Relaxed structures: VOTe

Films of VOTe with (100) faces were cut to different thicknesses. Each has the bulk's composition, and bare surfaces. Indices refer to the conventional cell of the ordered crystal (Cmmm). The in-plane lattice was held at the bulk's, and all atoms relaxed.

The (100) surface of VOTe (Cmmm), 6.4 Å film, spin-polarized, relaxed in PBE:
12
Lattice="3.1137 0 0 0 10.0695 0 0 0 18.774" pbc="T T F"
O 1.557 5.035 6.573
Te 0 1.994 7.167
Te 0 8.076 7.167
V 0 5.035 7.499
V 1.557 0 8.033
O 1.557 5.035 9.026
O 1.557 0 9.748
V 1.557 5.035 10.741
V 0 0 11.275
Te 0 3.041 11.607
Te 0 7.028 11.607
O 1.557 0 12.201

The (100) surface of VOTe (Cmmm), 9.6 Å film, spin-polarized, relaxed in PBE:
18
Lattice="3.1137 0 0 0 10.0695 0 0 0 21.9832" pbc="T T F"
O 1.557 5.035 6.742
Te 0 2.01 7.134
Te 0 8.06 7.134
V 0 5.035 7.689
V 1.557 0 7.922
O 1.557 5.035 9.145
O 1.557 0 9.689
V 0 0 10.992
Te 0 2.808 10.992
V 1.557 5.035 10.992
Te 0 7.261 10.992
O 1.557 0 12.295
O 1.557 5.035 12.838
V 1.557 0 14.061
V 0 5.035 14.294
Te 0 2.01 14.849
Te 0 8.06 14.849
O 1.557 5.035 15.241

The (100) surface of VOTe (Cmmm), 12.8 Å film, spin-polarized, relaxed in PBE:
24
Lattice="3.1137 0 0 0 10.0695 0 0 0 25.1923" pbc="T T F"
O 1.557 5.035 6.666
Te 0 2.009 7.191
Te 0 8.061 7.191
V 0 5.035 7.613
V 1.557 0 7.986
O 1.557 5.035 9.078
O 1.557 0 9.739
Te 0 2.816 10.912
V 1.557 5.035 10.913
Te 0 7.254 10.912
V 0 0 11.125
O 1.557 0 12.33
O 1.557 5.035 12.863
V 0 5.035 14.067
V 1.557 0 14.28
Te 0 2.219 14.28
Te 0 7.85 14.28
O 1.557 5.035 15.453
O 1.557 0 16.115
V 1.557 5.035 17.206
V 0 0 17.58
Te 0 3.026 18.002
Te 0 7.043 18.002
O 1.557 0 18.526
